Relaxed structures: GeBiSb3Te7

Biaxial strain was applied to GeBiSb3Te7 in the (0001) plane. Positive strain is tensile. The atoms and the rest of the lattice relaxed, so that the only stress is the imposed one.

GeBiSb3Te7 (P3m1), -1.5% biaxial strain in the (0001) plane, relaxed in r2SCAN+rVV10 (VASP):
{"group": "P3m1", "cell": {"a": 4.232, "c": 24.593}, "sites": [["Bi", "1b", "1/3", "2/3", 0.0824], ["Ge", "1a", 0, 0, 0.5007], ["Sb", "1b", "1/3", "2/3", 0.3499], ["Sb", "1c", "2/3", "1/3", 0.6516], ["Sb", "1c", "2/3", "1/3", 0.9151], ["Te", "1a", 0, 0, 0.2801], ["Te", "1a", 0, 0, 0.7215], ["Te", "1a", 0, 0, 0.9963], ["Te", "1b", "1/3", "2/3", 0.5695], ["Te", "1b", "1/3", "2/3", 0.8451], ["Te", "1c", "2/3", "1/3", 0.1557], ["Te", "1c", "2/3", "1/3", 0.4322]]}

GeBiSb3Te7 (P3m1), -1.5% biaxial strain in the (0001) plane, relaxed in rev-vdW-DF2 (VASP):
{"group": "P3m1", "cell": {"a": 4.26, "c": 24.124}, "sites": [["Bi", "1b", "1/3", "2/3", 0.0841], ["Ge", "1a", 0, 0, 0.5007], ["Sb", "1b", "1/3", "2/3", 0.3466], ["Sb", "1c", "2/3", "1/3", 0.6549], ["Sb", "1c", "2/3", "1/3", 0.9133], ["Te", "1a", 0, 0, 0.2746], ["Te", "1a", 0, 0, 0.727], ["Te", "1a", 0, 0, 0.9963], ["Te", "1b", "1/3", "2/3", 0.5712], ["Te", "1b", "1/3", "2/3", 0.8412], ["Te", "1c", "2/3", "1/3", 0.1596], ["Te", "1c", "2/3", "1/3", 0.4304]]}

GeBiSb3Te7 (P3m1), -0.75% biaxial strain in the (0001) plane, relaxed in r2SCAN+rVV10 (VASP):
{"group": "P3m1", "cell": {"a": 4.264, "c": 24.386}, "sites": [["Bi", "1b", "1/3", "2/3", 0.0826], ["Ge", "1a", 0, 0, 0.5006], ["Sb", "1b", "1/3", "2/3", 0.3496], ["Sb", "1c", "2/3", "1/3", 0.6518], ["Sb", "1c", "2/3", "1/3", 0.9149], ["Te", "1a", 0, 0, 0.2797], ["Te", "1a", 0, 0, 0.7218], ["Te", "1a", 0, 0, 0.9964], ["Te", "1b", "1/3", "2/3", 0.5696], ["Te", "1b", "1/3", "2/3", 0.8449], ["Te", "1c", "2/3", "1/3", 0.1559], ["Te", "1c", "2/3", "1/3", 0.432]]}

GeBiSb3Te7 (P3m1), -0.75% biaxial strain in the (0001) plane, relaxed in rev-vdW-DF2 (VASP):
{"group": "P3m1", "cell": {"a": 4.293, "c": 23.928}, "sites": [["Bi", "1b", "1/3", "2/3", 0.0841], ["Ge", "1a", 0, 0, 0.5007], ["Sb", "1b", "1/3", "2/3", 0.3464], ["Sb", "1c", "2/3", "1/3", 0.6552], ["Sb", "1c", "2/3", "1/3", 0.9131], ["Te", "1a", 0, 0, 0.2743], ["Te", "1a", 0, 0, 0.7274], ["Te", "1a", 0, 0, 0.9963], ["Te", "1b", "1/3", "2/3", 0.5714], ["Te", "1b", "1/3", "2/3", 0.841], ["Te", "1c", "2/3", "1/3", 0.1597], ["Te", "1c", "2/3", "1/3", 0.4303]]}

GeBiSb3Te7 (P3m1), +0.75% biaxial strain in the (0001) plane, relaxed in r2SCAN+rVV10 (VASP):
{"group": "P3m1", "cell": {"a": 4.328, "c": 23.978}, "sites": [["Bi", "1b", "1/3", "2/3", 0.0828], ["Ge", "1a", 0, 0, 0.5006], ["Sb", "1b", "1/3", "2/3", 0.349], ["Sb", "1c", "2/3", "1/3", 0.6525], ["Sb", "1c", "2/3", "1/3", 0.9146], ["Te", "1a", 0, 0, 0.279], ["Te", "1a", 0, 0, 0.7226], ["Te", "1a", 0, 0, 0.9963], ["Te", "1b", "1/3", "2/3", 0.57], ["Te", "1b", "1/3", "2/3", 0.8445], ["Te", "1c", "2/3", "1/3", 0.1563], ["Te", "1c", "2/3", "1/3", 0.4317]]}

GeBiSb3Te7 (P3m1), +0.75% biaxial strain in the (0001) plane, relaxed in rev-vdW-DF2 (VASP):
{"group": "P3m1", "cell": {"a": 4.358, "c": 23.541}, "sites": [["Bi", "1b", "1/3", "2/3", 0.0843], ["Ge", "1a", 0, 0, 0.5008], ["Sb", "1b", "1/3", "2/3", 0.3458], ["Sb", "1c", "2/3", "1/3", 0.6558], ["Sb", "1c", "2/3", "1/3", 0.9128], ["Te", "1a", 0, 0, 0.2737], ["Te", "1a", 0, 0, 0.728], ["Te", "1a", 0, 0, 0.9963], ["Te", "1b", "1/3", "2/3", 0.5718], ["Te", "1b", "1/3", "2/3", 0.8406], ["Te", "1c", "2/3", "1/3", 0.1599], ["Te", "1c", "2/3", "1/3", 0.4301]]}

GeBiSb3Te7 (P3m1), +1.5% biaxial strain in the (0001) plane, relaxed in r2SCAN+rVV10 (VASP):
{"group": "P3m1", "cell": {"a": 4.361, "c": 23.782}, "sites": [["Bi", "1b", "1/3", "2/3", 0.0828], ["Ge", "1a", 0, 0, 0.5008], ["Sb", "1b", "1/3", "2/3", 0.3488], ["Sb", "1c", "2/3", "1/3", 0.6529], ["Sb", "1c", "2/3", "1/3", 0.9143], ["Te", "1a", 0, 0, 0.2788], ["Te", "1a", 0, 0, 0.723], ["Te", "1a", 0, 0, 0.9962], ["Te", "1b", "1/3", "2/3", 0.5703], ["Te", "1b", "1/3", "2/3", 0.8442], ["Te", "1c", "2/3", "1/3", 0.1563], ["Te", "1c", "2/3", "1/3", 0.4316]]}

GeBiSb3Te7 (P3m1), +1.5% biaxial strain in the (0001) plane, other dimensions held, relaxed in r2SCAN+rVV10 (VASP):
{"group": "P3m1", "cell": {"a": 4.361, "c": 24.181}, "sites": [["Bi", "1b", "1/3", "2/3", 0.0821], ["Ge", "1a", 0, 0, 0.5007], ["Sb", "1b", "1/3", "2/3", 0.3502], ["Sb", "1c", "2/3", "1/3", 0.6513], ["Sb", "1c", "2/3", "1/3", 0.9153], ["Te", "1a", 0, 0, 0.2812], ["Te", "1a", 0, 0, 0.7205], ["Te", "1a", 0, 0, 0.9964], ["Te", "1b", "1/3", "2/3", 0.5695], ["Te", "1b", "1/3", "2/3", 0.8462], ["Te", "1c", "2/3", "1/3", 0.1544], ["Te", "1c", "2/3", "1/3", 0.4322]]}
